Triclinic Ba4Sb3As from first principles

Ba4Sb3As was built from BaSb (P-62m) by relaxing it anew from a structure of space group C2/m, then replacing 25% of the Sb by As in an ordered pattern.

Method
The geometry is from r2SCAN (VASP, 520 eV cutoff). Values from PBEsol (VASP) and the machine-learned potential PET-OMat-S follow a separate relaxation.

Computing times, on virtual CPUs of a shared Intel Xeon server
Method | k-points | One run
r2SCAN (VASP) | 6×5×5 | not given
r2SCAN (GPAW) | 6×5×5 | 9.1 min on 8 CPUs
PBEsol (VASP) | 6×5×5 | not given
rMS-RPBEl (VASP) | 6×5×5 | not given
PET-OMat-S | n/a | under 1 s on 1 CPU
One run is the wall time to compute the 8-atom cell from scratch, at fixed geometry with those k-points, plus any analysis of its bands, orbitals and charges, which differs between methods.

The density of states is a broadened average over interpolated bands, and can be 20% or more from the value at the Fermi level itself.

Structure
The crystal is triclinic, P1 (No. 1), with a = 6.655 Å, b = 7.139 Å, c = 7.159 Å, α = 95.2°, β = 97.5°, γ = 111.5°. Its sites are As (0.182, 0.631, 0.958); Sb (0.196, 0.152, 0.447), (0.818, 0.360, 0.053), (0.816, 0.856, 0.550); Ba (0.728, 0.811, 0.048), (0.764, 0.329, 0.563), (0.247, 0.179, 0.945), (0.249, 0.683, 0.436).

Properties
Property | r2SCAN | PBEsol | PET-OMat-S
Formation energy (eV/atom) | −1.178 | −0.978 | −0.933
Volume per atom (Å³) | 38.78 | 36.70 | 39.49
Bulk modulus (GPa) | n/a | n/a | 27
Density of states within 0.4 eV of E_F (states/eV per atom) | 0.21 | 0.32 | n/a

It has no band gap in r2SCAN, and the states at the Fermi level are mainly Sb p and Ba d.

Stability
At 0 K, PET-OMat-S finds no imaginary vibration in a supercell of 64 atoms. Its r2SCAN energy of mixing from BaSb and BaAs in the C2/m structure is +16 meV/atom.